Crystal record: Nb3W3Co6Cu (Cm)

Nb3W3Co6Cu was modelled from Nb3W3Co6Ni (Cm; itself made from Nb6Co7 by substitution) by replacing Ni by Cu.

We optimised the atoms and lattice with plane-wave PBEsol, keeping the symmetry. For comparison we relaxed it with the machine-learned potential PET-OMat-S.

Computing times, on virtual CPUs of a shared Intel Xeon (Granite Rapids) server
Method | k-points | One run
PBEsol | 8×8×4 | 3.7 min on 16 CPUs
PET-OMat-S | n/a | under 1 s on 1 CPU
One run is the wall time to compute the 13-atom cell from scratch, at fixed geometry with those k-points, plus any analysis of its bands, orbitals and charges, which differs between methods.

The density of states is a broadened average over interpolated bands, and can be 20% or more from the value at the Fermi level itself. The spins were started parallel, and another order may lie lower.

Property | PBEsol | PET-OMat-S
Formation energy (eV/atom) | −0.105 | −0.062
Spin moment per atom (μB) | 0.01 | n/a
Volume per atom (Å³) | 12.90 | 13.38
Bulk modulus (GPa) | n/a | 219
Density of states within 0.4 eV of E_F (states/eV per atom) | 1.15 | n/a

It has no band gap in PBEsol, and the states at the Fermi level are mainly Co d and Nb d. r2SCAN in a DFT program has no result, as it didn't converge within the allowed steps.

At 0 K, PET-OMat-S finds no imaginary vibration in a supercell of 52 atoms.

data_Nb3W3Co6Cu
_symmetry_space_group_name_H-M 'Cm'
_symmetry_Int_Tables_number 8
_cell_length_a 8.214
_cell_length_b 4.776
_cell_length_c 8.97
_cell_angle_alpha 90
_cell_angle_beta 107.63
_cell_angle_gamma 90
loop_
_atom_site_label
_atom_site_fract_x
_atom_site_fract_y
_atom_site_fract_z
Co1 0.9937 0 0.0015
Co2 0.339 0.2526 0.7668
Co3 0.1601 0.2487 0.2305
Co4 0.9114 0 0.2319
Cu1 0.0914 0 0.7726
Nb1 0.1651 0 0.4979
Nb2 0.3533 0 0.043
Nb3 0.6575 0 0.964
W1 0.8329 0 0.4986
W2 0.4508 0 0.3529
W3 0.5457 0 0.643